Relaxed structures: CaGaI3

One point defect at a time was put into CaGaI3: Ca vacancy; Ga vacancy. The perfect cell has 30 atoms. Its lattice was held, and the atoms relaxed.

A neutral Ca vacancy in CaGaI3 (C2/m), 30-atom cell, relaxed in r2SCAN (VASP):
29
Lattice="1.4377 -6.8928 7.6018 1.4377 6.8928 7.6018 -10.4479 0 7.6147" pbc="T T T"
I -0.083 -2.456 5.775
I 0.102 2.498 5.881
I -3.843 0.01 5.953
Ca 1.351 -4.576 7.549
Ca -2.565 -2.363 7.53
Ca -2.504 2.307 7.657
I -9.075 0.19 9.193
I -1.133 -4.457 9.439
I -1.407 -0.079 9.376
I -5.166 2.502 9.381
I -1.103 4.492 9.435
I -4.967 -2.273 9.783
Ga -3.596 -5.03 11.224
Ga -6.896 -2.805 11.401
Ga 0.142 -2.162 11.446
Ga -7.799 2.502 11.401
Ga -3.988 4.685 11.433
Ga -0.101 2.29 11.58
I -6.915 -0.682 12.875
I -6.337 -4.619 13.247
I -2.474 -2.503 13.338
I -2.523 2.467 13.333
I 1.614 0.018 13.416
I -6.5 4.43 13.354
Ca -4.985 -2.164 15.189
Ca -8.944 4.758 15.242
I -7.648 -2.355 16.872
I -3.9 0.035 16.946
I -7.323 2.983 17.638

A neutral Ca vacancy in CaGaI3 (C2/m), 30-atom cell, relaxed in PBEsol (GPAW) (doubtful: a reported test of magnetic order or of stability may not show what is said of it):
29
Lattice="1.3962 -6.7601 7.4399 1.3962 6.7601 7.4399 -10.2376 0 7.4697" pbc="T T T"
I -0.126 -2.429 5.607
I 0.101 2.432 5.714
I -3.812 -0.005 5.786
Ca -2.581 -2.389 7.349
Ca 1.31 -4.482 7.386
Ca -2.464 2.244 7.487
I -8.839 0.185 9.021
I -1.389 -0.119 9.175
I -5.091 2.444 9.186
I -1.103 4.407 9.244
I -1.132 -4.403 9.263
I -4.774 -2.023 9.708
Ga -3.561 -4.793 11.078
Ga -6.781 -2.726 11.175
Ga 0.156 -2.155 11.176
Ga -7.626 2.394 11.162
Ga -3.875 4.616 11.16
Ga -0.084 2.191 11.265
I -6.894 -0.624 12.696
I -6.198 -4.542 13.021
I -2.514 2.343 12.988
I -2.425 -2.433 13.059
I 1.552 0.016 13.089
I -6.335 4.336 13.086
Ca -4.916 -2.088 14.89
Ca -8.759 4.656 14.915
I -7.531 -2.305 16.59
I -3.818 0.063 16.651
I -7.229 2.875 17.252

A neutral Ga vacancy in CaGaI3 (C2/m), 30-atom cell, relaxed in r2SCAN (VASP):
{"group": "C2", "cell": {"a": 15.473, "b": 13.786, "c": 12.928, "beta": 115.38}, "sites": [["Ca", "2a", 0, 0.5003, 0], ["Ca", "2a", 0, 0.8356, 0], ["Ca", "4c", 0.1645, 0.0012, 0.3372], ["Ca", "4c", 0.1676, 0.3296, 0.3347], ["Ga", "2b", 0, 0.5187, 0.5], ["Ga", "4c", 0.1633, 0.9995, 0.8169], ["Ga", "4c", 0.1716, 0.329, 0.8299], ["I", "4c", 0.003, 0.4825, 0.757], ["I", "4c", 0.0067, 0.8506, 0.7585], ["I", "4c", 0.0082, 0.1654, 0.2535], ["I", "4c", 0.1521, 0.6665, 0.0857], ["I", "4c", 0.1676, 0.9876, 0.0913], ["I", "4c", 0.168, 0.3474, 0.0889], ["I", "4c", 0.1697, 0.3461, 0.5802], ["I", "4c", 0.1743, 0.9894, 0.5876], ["I", "4c", 0.1826, 0.6636, 0.5921]]}

A neutral Ga vacancy in CaGaI3 (C2/m), 30-atom cell, relaxed in PBEsol (GPAW):
{"group": "C2", "cell": {"a": 15.14, "b": 13.52, "c": 12.673, "beta": 115.49}, "sites": [["Ca", "2a", 0, 0.4998, 0], ["Ca", "2a", 0, 0.8367, 0], ["Ca", "4c", 0.1651, 0.0004, 0.3382], ["Ca", "4c", 0.169, 0.3301, 0.335], ["Ga", "2b", 0, 0.5139, 0.5], ["Ga", "4c", 0.1651, 0.0035, 0.8254], ["Ga", "4c", 0.1698, 0.3268, 0.8319], ["I", "4c", 0.0033, 0.4833, 0.7553], ["I", "4c", 0.0055, 0.1662, 0.2479], ["I", "4c", 0.0068, 0.8498, 0.7583], ["I", "4c", 0.1553, 0.6664, 0.0886], ["I", "4c", 0.1674, 0.3445, 0.581], ["I", "4c", 0.1686, 0.346, 0.0862], ["I", "4c", 0.1696, 0.9891, 0.0895], ["I", "4c", 0.1738, 0.9918, 0.589], ["I", "4c", 0.1799, 0.6627, 0.5917]]}
